Relaxed structures: Pb6Sn4Se4TeS5

In Pb6Sn4Se4TeS5, every Sn atom was replaced by Mg, Zn, Ge or Cd. Each began in the structure of Pb6Sn4Se4TeS5, and the atoms and the lattice relaxed within its symmetry.

Pb6Sn4Se4TeS5 (Pm), relaxed in r2SCAN (VASP):
{"group": "Pm", "cell": {"a": 7.525, "b": 4.268, "c": 17.716, "beta": 97.65}, "sites": [["Pb", "1a", 0.3079, 0, 0.9051], ["Pb", "1a", 0.7092, 0, 0.0963], ["Pb", "1a", 0.9046, 0, 0.699], ["Pb", "1b", 0.2076, 0.5, 0.101], ["Pb", "1b", 0.3997, 0.5, 0.6973], ["Pb", "1b", 0.8042, 0.5, 0.9061], ["S", "1a", 0.165, 0, 0.5934], ["S", "1a", 0.7723, 0, 0.4046], ["S", "1a", 0.9835, 0, 0.9961], ["S", "1b", 0.4971, 0.5, 0.9943], ["S", "1b", 0.7027, 0.5, 0.5949], ["Se", "1a", 0.3887, 0, 0.2019], ["Se", "1a", 0.5801, 0, 0.7944], ["Se", "1b", 0.0968, 0.5, 0.796], ["Se", "1b", 0.8989, 0.5, 0.1926], ["Sn", "1a", 0.113, 0, 0.293], ["Sn", "1a", 0.5382, 0, 0.5056], ["Sn", "1b", 0.0026, 0.5, 0.5132], ["Sn", "1b", 0.6282, 0.5, 0.3152], ["Te", "1b", 0.2996, 0.5, 0.4]]}

Pb6Sn4Se4TeS5 (Pm), relaxed in PBEsol (VASP):
{"group": "Pm", "cell": {"a": 7.307, "b": 4.233, "c": 17.453, "beta": 98.19}, "sites": [["Pb", "1a", 0.301, 0, 0.9029], ["Pb", "1a", 0.697, 0, 0.0945], ["Pb", "1a", 0.9031, 0, 0.695], ["Pb", "1b", 0.2038, 0.5, 0.0982], ["Pb", "1b", 0.3956, 0.5, 0.6923], ["Pb", "1b", 0.8008, 0.5, 0.9029], ["S", "1a", 0.187, 0, 0.5924], ["S", "1a", 0.7933, 0, 0.4051], ["S", "1a", 0.9967, 0, 0.0008], ["S", "1b", 0.4972, 0.5, 0.999], ["S", "1b", 0.6985, 0.5, 0.5999], ["Se", "1a", 0.4004, 0, 0.2073], ["Se", "1a", 0.5927, 0, 0.7971], ["Se", "1b", 0.0974, 0.5, 0.7992], ["Se", "1b", 0.8972, 0.5, 0.1971], ["Sn", "1a", 0.0945, 0, 0.2953], ["Sn", "1a", 0.5285, 0, 0.5052], ["Sn", "1b", 0.6223, 0.5, 0.3073], ["Sn", "1b", 0.9935, 0.5, 0.5055], ["Te", "1b", 0.2997, 0.5, 0.4029]]}

Pb6Mg4Se4TeS5 (Pm), relaxed in PBEsol (VASP):
{"group": "Pm", "cell": {"a": 7.095, "b": 4.067, "c": 17.031, "beta": 98.05}, "sites": [["Mg", "1a", 0.0804, 0, 0.309], ["Mg", "1a", 0.5368, 0, 0.4939], ["Mg", "1b", 0.6231, 0.5, 0.3129], ["Mg", "1b", 0.985, 0.5, 0.4966], ["Pb", "1a", 0.3002, 0, 0.904], ["Pb", "1a", 0.6984, 0, 0.1087], ["Pb", "1a", 0.8966, 0, 0.6835], ["Pb", "1b", 0.2088, 0.5, 0.1115], ["Pb", "1b", 0.3864, 0.5, 0.6799], ["Pb", "1b", 0.7997, 0.5, 0.9036], ["S", "1a", 0.0006, 0, 0.0059], ["S", "1a", 0.1786, 0, 0.5765], ["S", "1a", 0.8029, 0, 0.4008], ["S", "1b", 0.4996, 0.5, 0.0064], ["S", "1b", 0.6958, 0.5, 0.5727], ["Se", "1a", 0.4109, 0, 0.2236], ["Se", "1a", 0.5921, 0, 0.7923], ["Se", "1b", 0.0977, 0.5, 0.7918], ["Se", "1b", 0.9049, 0.5, 0.2227], ["Te", "1b", 0.3016, 0.5, 0.4036]]}

Pb6Zn4Se4TeS5 (Pm), relaxed in PBEsol (VASP):
{"group": "Pm", "cell": {"a": 7.065, "b": 4.086, "c": 17.65, "beta": 90.07}, "sites": [["Pb", "1a", 0.2834, 0, 0.0923], ["Pb", "1a", 0.6181, 0, 0.8897], ["Pb", "1a", 0.9488, 0, 0.3093], ["Pb", "1b", 0.1129, 0.5, 0.887], ["Pb", "1b", 0.4538, 0.5, 0.3106], ["Pb", "1b", 0.7826, 0.5, 0.0922], ["S", "1a", 0.2885, 0, 0.4323], ["S", "1a", 0.6193, 0, 0.6149], ["S", "1a", 0.9508, 0, 0.0082], ["S", "1b", 0.4466, 0.5, 0.0071], ["S", "1b", 0.778, 0.5, 0.4377], ["Se", "1a", 0.287, 0, 0.7996], ["Se", "1a", 0.6175, 0, 0.2156], ["Se", "1b", 0.1164, 0.5, 0.2172], ["Se", "1b", 0.7752, 0.5, 0.7962], ["Te", "1b", 0.1166, 0.5, 0.617], ["Zn", "1a", 0.3118, 0, 0.662], ["Zn", "1a", 0.6157, 0, 0.4814], ["Zn", "1b", 0.118, 0.5, 0.471], ["Zn", "1b", 0.7589, 0.5, 0.6585]]}

Pb6Ge4Se4TeS5 (Pm), unstable to distortion according to a learned potential, relaxed in PBEsol (VASP):
{"group": "Pm", "cell": {"a": 7.257, "b": 4.096, "c": 16.986, "beta": 97.72}, "sites": [["Ge", "1a", 0.1293, 0, 0.3041], ["Ge", "1a", 0.5542, 0, 0.4936], ["Ge", "1b", 0.0094, 0.5, 0.5014], ["Ge", "1b", 0.6393, 0.5, 0.3163], ["Pb", "1a", 0.2971, 0, 0.9046], ["Pb", "1a", 0.7068, 0, 0.1076], ["Pb", "1a", 0.8937, 0, 0.6862], ["Pb", "1b", 0.2079, 0.5, 0.1091], ["Pb", "1b", 0.3934, 0.5, 0.6823], ["Pb", "1b", 0.7973, 0.5, 0.9039], ["S", "1a", 0.1604, 0, 0.578], ["S", "1a", 0.7824, 0, 0.4007], ["S", "1a", 0.9866, 0, 0.0034], ["S", "1b", 0.4894, 0.5, 0.0047], ["S", "1b", 0.6916, 0.5, 0.5814], ["Se", "1a", 0.3996, 0, 0.2182], ["Se", "1a", 0.5766, 0, 0.7908], ["Se", "1b", 0.0878, 0.5, 0.7937], ["Se", "1b", 0.896, 0.5, 0.2158], ["Te", "1b", 0.3011, 0.5, 0.4041]]}

Pb6Cd4Se4TeS5 (Pm), unstable to distortion according to a learned potential, relaxed in PBEsol (VASP):
{"group": "Pm", "cell": {"a": 7.174, "b": 4.137, "c": 17.017, "beta": 98.12}, "sites": [["Cd", "1a", 0.0843, 0, 0.3053], ["Cd", "1a", 0.5225, 0, 0.4997], ["Cd", "1b", 0.6192, 0.5, 0.3114], ["Cd", "1b", 0.985, 0.5, 0.4964], ["Pb", "1a", 0.3011, 0, 0.9036], ["Pb", "1a", 0.6976, 0, 0.1055], ["Pb", "1a", 0.8991, 0, 0.6857], ["Pb", "1b", 0.2073, 0.5, 0.1084], ["Pb", "1b", 0.3892, 0.5, 0.6826], ["Pb", "1b", 0.8008, 0.5, 0.9033], ["S", "1a", 0.001, 0, 0.0041], ["S", "1a", 0.1883, 0, 0.583], ["S", "1a", 0.8014, 0, 0.402], ["S", "1b", 0.4992, 0.5, 0.0047], ["S", "1b", 0.6988, 0.5, 0.5805], ["Se", "1a", 0.4086, 0, 0.2168], ["Se", "1a", 0.5962, 0, 0.7937], ["Se", "1b", 0.0993, 0.5, 0.7933], ["Se", "1b", 0.901, 0.5, 0.2165], ["Te", "1b", 0.3002, 0.5, 0.4033]]}

Pb6Zn4Se4TeS5 (Pm), held on the lattice of Pb6Sn4Se4TeS5, relaxed in r2SCAN (VASP):
{"group": "Pm", "cell": {"a": 7.526, "b": 4.269, "c": 17.728, "beta": 97.77}, "sites": [["Pb", "1a", 0.2561, 0, 0.9119], ["Pb", "1a", 0.6254, 0, 0.1121], ["Pb", "1a", 0.8952, 0, 0.6907], ["Pb", "1b", 0.1313, 0.5, 0.1124], ["Pb", "1b", 0.3859, 0.5, 0.7049], ["Pb", "1b", 0.7512, 0.5, 0.9151], ["S", "1a", 0.1643, 0, 0.5908], ["S", "1a", 0.6813, 0, 0.3637], ["S", "1a", 0.9437, 0, 0.996], ["S", "1b", 0.4417, 0.5, 0.9922], ["S", "1b", 0.7693, 0.5, 0.548], ["Se", "1a", 0.3236, 0, 0.2009], ["Se", "1a", 0.5604, 0, 0.7969], ["Se", "1b", 0.0718, 0.5, 0.7825], ["Se", "1b", 0.8229, 0.5, 0.1947], ["Te", "1b", 0.1805, 0.5, 0.3924], ["Zn", "1a", 0.3474, 0, 0.3392], ["Zn", "1a", 0.7362, 0, 0.4914], ["Zn", "1b", 0.0843, 0.5, 0.5332], ["Zn", "1b", 0.8276, 0.5, 0.3309]]}

Pb6Zn4Se4TeS5 (Pm), held on the lattice of Pb6Sn4Se4TeS5, relaxed in PBEsol (VASP):
{"group": "Pm", "cell": {"a": 7.307, "b": 4.232, "c": 17.453, "beta": 98.18}, "sites": [["Pb", "1a", 0.2539, 0, 0.9099], ["Pb", "1a", 0.632, 0, 0.1086], ["Pb", "1a", 0.8813, 0, 0.6915], ["Pb", "1b", 0.1396, 0.5, 0.1099], ["Pb", "1b", 0.3773, 0.5, 0.7017], ["Pb", "1b", 0.7525, 0.5, 0.9124], ["S", "1a", 0.164, 0, 0.5908], ["S", "1a", 0.6877, 0, 0.3649], ["S", "1a", 0.9457, 0, 0.9961], ["S", "1b", 0.442, 0.5, 0.9922], ["S", "1b", 0.7577, 0.5, 0.5529], ["Se", "1a", 0.3299, 0, 0.2008], ["Se", "1a", 0.5626, 0, 0.7954], ["Se", "1b", 0.0649, 0.5, 0.785], ["Se", "1b", 0.8284, 0.5, 0.194], ["Te", "1b", 0.1865, 0.5, 0.3942], ["Zn", "1a", 0.3517, 0, 0.3406], ["Zn", "1a", 0.7345, 0, 0.4945], ["Zn", "1b", 0.0776, 0.5, 0.5334], ["Zn", "1b", 0.8301, 0.5, 0.3313]]}
